Relaxed structures: MgHg3SeTe3

Films of MgHg3SeTe3 with (11-20) faces were cut to different thicknesses. Each has the bulk's composition, and bare surfaces. Indices refer to the conventional cell of the ordered crystal (R3m). The in-plane lattice was held at the bulk's, and all atoms relaxed.

MgHg3SeTe3 (R3m), relaxed in r2SCAN:
{"group": "R3m", "cell": {"a": 4.572, "c": 44.486}, "sites": [["Hg", "3a", 0, 0, 0.2464], ["Hg", "3a", 0, 0, 0.5026], ["Hg", "3a", 0, 0, 0.9998], ["Mg", "3a", 0, 0, 0.7505], ["Se", "3a", 0, 0, 0.5627], ["Te", "3a", 0, 0, 0.0638], ["Te", "3a", 0, 0, 0.3106], ["Te", "3a", 0, 0, 0.8135]]}

MgHg3SeTe3 (R3m), relaxed in PBEsol:
{"group": "R3m", "cell": {"a": 4.533, "c": 44.184}, "sites": [["Hg", "3a", 0, 0, 0.0004], ["Hg", "3a", 0, 0, 0.4971], ["Hg", "3a", 0, 0, 0.7536], ["Mg", "3a", 0, 0, 0.2494], ["Se", "3a", 0, 0, 0.4371], ["Te", "3a", 0, 0, 0.1861], ["Te", "3a", 0, 0, 0.6896], ["Te", "3a", 0, 0, 0.9366]]}

The (11-20) surface of MgHg3SeTe3 (R3m), 4.5 Å film, relaxed in r2SCAN:
16
Lattice="15.0629 -0.0042 0 -1.3856 7.797 0 0 0 15.2667" pbc="T T F"
Te 7.578 5.716 6.146
Te 0.835 1.579 6.195
Te 11.684 3.529 6.241
Se 3.537 7.576 6.446
Hg 3.391 1.767 7.286
Hg 14.295 3.6 7.264
Mg 10.109 5.539 7.274
Hg 6.006 7.711 7.345
Hg 6.699 3.812 7.921
Mg 10.802 1.64 7.993
Hg 2.699 5.666 7.981
Hg 13.602 7.499 8.003
Se 4.23 3.678 8.821
Te 10.991 7.427 9.026
Te 8.271 1.817 9.121
Te 0.142 5.478 9.072

The (11-20) surface of MgHg3SeTe3 (R3m), 4.5 Å film, relaxed in PBEsol:
16
Lattice="14.9589 0 0 -1.3739 7.7311 0 0 0 15.2667" pbc="T T F"
Te 0.828 1.551 6.22
Te 11.61 3.477 6.203
Te 7.532 5.717 6.155
Se 3.523 7.518 6.458
Hg 3.369 1.753 7.286
Hg 14.18 3.565 7.252
Mg 10.041 5.452 7.312
Hg 5.967 7.69 7.356
Hg 6.653 3.824 7.911
Mg 10.728 1.586 7.955
Hg 2.682 5.619 7.981
Hg 13.493 7.43 8.015
Se 4.21 3.652 8.809
Te 0.141 5.417 9.046
Te 8.219 1.852 9.112
Te 10.923 7.342 9.064

The (11-20) surface of MgHg3SeTe3 (R3m), 6.8 Å film, relaxed in r2SCAN:
24
Lattice="15.0629 -0.0042 0 -1.3856 7.797 0 0 0 17.5335" pbc="T T F"
Te 7.464 5.331 6.209
Te 0.789 1.469 6.254
Te 11.544 3.365 6.309
Se 3.392 7.397 6.453
Mg 10.119 5.624 6.912
Hg 14.224 3.607 6.96
Hg 5.946 7.518 6.957
Hg 3.436 1.774 7.089
Hg 0.242 0.325 8.767
Te 8.245 1.648 8.767
Mg 11.02 2.108 8.767
Se 4.242 3.658 8.767
Hg 6.979 4.262 8.767
Te 0.125 5.523 8.767
Hg 2.937 6.122 8.767
Te 11.013 7.446 8.767
Hg 3.436 1.774 10.445
Hg 14.224 3.607 10.573
Mg 10.119 5.624 10.621
Hg 5.946 7.518 10.577
Se 3.392 7.397 11.081
Te 11.544 3.365 11.224
Te 0.789 1.469 11.28
Te 7.464 5.331 11.324

The (11-20) surface of MgHg3SeTe3 (R3m), 6.8 Å film, relaxed in PBEsol:
24
Lattice="14.9589 0 0 -1.3739 7.7311 0 0 0 17.5335" pbc="T T F"
Te 7.389 5.283 6.231
Te 0.779 1.455 6.283
Te 11.48 3.336 6.295
Se 3.367 7.337 6.473
Mg 10.037 5.572 6.937
Hg 14.132 3.588 6.982
Hg 5.902 7.466 6.983
Hg 3.402 1.758 7.113
Hg 0.216 0.294 8.767
Te 8.212 1.642 8.767
Mg 10.979 2.135 8.767
Se 4.223 3.632 8.767
Hg 6.933 4.202 8.767
Te 0.137 5.484 8.767
Hg 2.932 6.055 8.767
Te 10.955 7.403 8.767
Hg 3.402 1.758 10.421
Hg 14.132 3.588 10.551
Mg 10.037 5.572 10.597
Hg 5.902 7.466 10.551
Se 3.367 7.337 11.061
Te 11.48 3.336 11.238
Te 0.779 1.455 11.251
Te 7.389 5.283 11.303

The (11-20) surface of MgHg3SeTe3 (R3m), 9.1 Å film, relaxed in r2SCAN:
32
Lattice="15.0629 -0.0042 0 -1.3856 7.797 0 0 0 19.8002" pbc="T T F"
Te 7.441 5.502 6.053
Te 0.828 1.548 6.165
Te 11.583 3.407 6.248
Se 3.477 7.533 6.452
Hg 14.22 3.582 7.12
Mg 10.022 5.523 7.059
Hg 6.023 7.598 7.206
Hg 3.366 1.751 7.311
Hg 6.728 3.95 8.231
Hg 2.876 5.746 8.212
Hg -1.282 7.731 8.296
Mg 10.995 2.077 8.596
Te 10.964 7.409 8.827
Te 8.235 1.684 9.027
Se 4.187 3.584 8.97
Te 0.144 5.414 8.961
Te 0.837 1.515 10.84
Te 7.543 5.583 10.773
Se 3.494 7.483 10.83
Te 11.657 3.51 10.973
Mg 10.302 5.975 11.205
Hg -0.589 3.833 11.504
Hg 7.421 0.052 11.569
Hg 3.569 1.848 11.588
Hg 2.674 5.65 12.489
Hg 6.716 3.7 12.594
Mg 10.715 1.624 12.742
Hg 13.527 7.481 12.68
Se 4.17 3.634 13.348
Te 0.136 5.446 13.635
Te 10.89 7.306 13.552
Te 8.134 1.604 13.747

The (11-20) surface of MgHg3SeTe3 (R3m), 9.1 Å film, relaxed in PBEsol:
32
Lattice="14.9589 0 0 -1.3739 7.7311 0 0 0 19.8002" pbc="T T F"
Te 7.37 5.408 6.112
Te 0.827 1.513 6.215
Te 11.511 3.378 6.221
Se 3.427 7.431 6.507
Hg 14.123 3.548 7.103
Mg 9.941 5.448 7.128
Hg 5.951 7.507 7.201
Hg 3.354 1.737 7.326
Hg 0.1 0.031 8.429
Hg 6.724 3.966 8.372
Hg 2.863 5.772 8.412
Mg 10.944 2.062 8.57
Te 0.115 5.38 8.935
Te 10.9 7.348 8.866
Te 8.196 1.645 9.003
Se 4.166 3.542 8.997
Te 7.509 5.511 10.797
Se 3.479 7.407 10.804
Te 0.802 1.514 10.865
Te 11.587 3.482 10.934
Mg 10.258 5.928 11.23
Hg 7.411 0.1 11.429
Hg 3.55 1.906 11.388
Hg -0.587 3.896 11.371
Hg 2.667 5.602 12.474
Hg 6.638 3.641 12.6
Mg 10.628 1.583 12.673
Hg 13.436 7.413 12.697
Se 4.114 3.565 13.293
Te 0.14 5.379 13.585
Te 10.824 7.243 13.579
Te 8.057 1.543 13.688

The (11-20) surface of MgHg3SeTe3 (R3m), 11.3 Å film, relaxed in r2SCAN:
40
Lattice="15.0629 -0.0042 0 -1.3856 7.797 0 0 0 22.067" pbc="T T F"
Te 7.415 5.305 6.125
Te 0.826 1.457 6.202
Te 11.535 3.333 6.246
Se 3.351 7.4 6.525
Hg 14.201 3.517 6.966
Mg 10.034 5.509 6.974
Hg 5.914 7.444 7.001
Hg 3.389 1.755 7.256
Hg 0.14 0.122 8.566
Mg 11 2.041 8.647
Hg 6.866 4.084 8.587
Te 8.234 1.587 8.75
Hg 2.898 6.007 8.729
Te 10.967 7.393 8.73
Te 0.1 5.426 8.759
Se 4.202 3.6 8.91
Hg 7.476 0.086 11.033
Te 0.764 1.48 11.033
Hg 3.562 2.007 11.033
Te 11.571 3.447 11.033
Hg -0.679 3.93 11.033
Te 7.542 5.441 11.033
Mg 10.318 5.963 11.033
Se 3.447 7.402 11.033
Se 4.202 3.6 13.156
Te 8.234 1.587 13.317
Te 0.1 5.426 13.308
Hg 2.898 6.007 13.338
Te 10.967 7.393 13.337
Mg 11 2.041 13.42
Hg 0.14 0.122 13.501
Hg 6.866 4.084 13.48
Hg 3.389 1.755 14.811
Hg 14.201 3.517 15.101
Mg 10.034 5.509 15.093
Hg 5.914 7.444 15.066
Se 3.351 7.4 15.542
Te 11.535 3.333 15.821
Te 0.826 1.457 15.865
Te 7.415 5.305 15.942

The (11-20) surface of MgHg3SeTe3 (R3m), 11.3 Å film, relaxed in PBEsol:
40
Lattice="14.9589 0 0 -1.3739 7.7311 0 0 0 22.067" pbc="T T F"
Te 11.468 3.305 6.243
Te 7.337 5.253 6.166
Te 0.819 1.448 6.253
Se 3.32 7.336 6.565
Hg 14.102 3.504 7.003
Mg 9.946 5.443 7.032
Hg 5.864 7.39 7.041
Hg 3.362 1.742 7.293
Hg 0.143 0.118 8.601
Mg 10.942 2.044 8.648
Hg 6.821 4.039 8.616
Te 10.916 7.343 8.743
Te 8.185 1.575 8.774
Te 0.107 5.383 8.785
Hg 2.884 5.947 8.757
Se 4.18 3.572 8.935
Hg 7.421 0.085 11.033
Te 0.762 1.471 11.033
Hg 3.538 1.99 11.033
Te 11.499 3.428 11.033
Hg -0.676 3.895 11.033
Te 7.483 5.395 11.033
Mg 10.246 5.931 11.033
Se 3.426 7.339 11.033
Se 4.18 3.572 13.132
Te 8.185 1.575 13.293
Te 0.107 5.383 13.282
Hg 2.884 5.947 13.309
Te 10.916 7.343 13.324
Mg 10.942 2.044 13.419
Hg 0.143 0.118 13.466
Hg 6.821 4.039 13.451
Hg 3.362 1.742 14.774
Mg 9.946 5.443 15.035
Hg 5.864 7.39 15.026
Hg 14.102 3.504 15.064
Se 3.32 7.336 15.502
Te 0.819 1.448 15.814
Te 11.468 3.305 15.824
Te 7.337 5.253 15.901
